Relaxed structures: BaYIn2

In BaYIn2, every Y atom was replaced by Sc, La or Lu. Each began in the structure of BaYIn2, and the atoms and the lattice relaxed within its symmetry.

BaYIn2 (P4/mmm), relaxed in HSE06:
{"group": "P4/mmm", "cell": {"a": 3.962, "c": 8.157}, "sites": [["Ba", "1a", 0, 0, 0], ["In", "2h", 0.5, 0.5, 0.2949], ["Y", "1b", 0, 0, 0.5]]}

BaScIn2 (P4/mmm), unstable to distortion according to a learned potential, relaxed in PBEsol:
{"group": "P4/mmm", "cell": {"a": 3.749, "c": 7.963}, "sites": [["Ba", "1a", 0, 0, 0], ["In", "2h", 0.5, 0.5, 0.3047], ["Sc", "1b", 0, 0, 0.5]]}

BaScIn2 (P4/mmm), unstable to distortion according to a learned potential, relaxed in HSE06:
{"group": "P4/mmm", "cell": {"a": 3.803, "c": 8.113}, "sites": [["Ba", "1a", 0, 0, 0], ["In", "2h", 0.5, 0.5, 0.3045], ["Sc", "1b", 0, 0, 0.5]]}

BaLaIn2 (P4/mmm), unstable to distortion according to a learned potential, relaxed in PBEsol:
{"group": "P4/mmm", "cell": {"a": 4.039, "c": 8.062}, "sites": [["Ba", "1a", 0, 0, 0], ["In", "2h", 0.5, 0.5, 0.2816], ["La", "1b", 0, 0, 0.5]]}

BaLaIn2 (P4/mmm), unstable to distortion according to a learned potential, relaxed in HSE06:
{"group": "P4/mmm", "cell": {"a": 4.122, "c": 8.179}, "sites": [["Ba", "1a", 0, 0, 0], ["In", "2h", 0.5, 0.5, 0.2845], ["La", "1b", 0, 0, 0.5]]}

BaLuIn2 (P4/mmm), unstable to distortion according to a learned potential, relaxed in PBEsol:
{"group": "P4/mmm", "cell": {"a": 3.84, "c": 7.994}, "sites": [["Ba", "1a", 0, 0, 0], ["In", "2h", 0.5, 0.5, 0.2984], ["Lu", "1b", 0, 0, 0.5]]}

BaLuIn2 (P4/mmm), unstable to distortion according to a learned potential, relaxed in HSE06:
{"group": "P4/mmm", "cell": {"a": 3.915, "c": 8.144}, "sites": [["Ba", "1a", 0, 0, 0], ["In", "2h", 0.5, 0.5, 0.2968], ["Lu", "1b", 0, 0, 0.5]]}

BaScIn2 (P4/mmm), held on the lattice of BaYIn2, relaxed in r2SCAN:
{"group": "P4/mmm", "cell": {"a": 3.983, "c": 8.059}, "sites": [["Ba", "1a", 0, 0, 0], ["In", "2h", 0.5, 0.5, 0.3095], ["Sc", "1b", 0, 0, 0.5]]}

BaScIn2 (P4/mmm), held on the lattice of BaYIn2, relaxed in PBEsol:
{"group": "P4/mmm", "cell": {"a": 3.907, "c": 7.974}, "sites": [["Ba", "1a", 0, 0, 0], ["In", "2h", 0.5, 0.5, 0.3073], ["Sc", "1b", 0, 0, 0.5]]}

BaScIn2 (P4/mmm), held on the lattice of BaYIn2, relaxed in HSE06:
{"group": "P4/mmm", "cell": {"a": 3.962, "c": 8.158}, "sites": [["Ba", "1a", 0, 0, 0], ["In", "2h", 0.5, 0.5, 0.3068], ["Sc", "1b", 0, 0, 0.5]]}
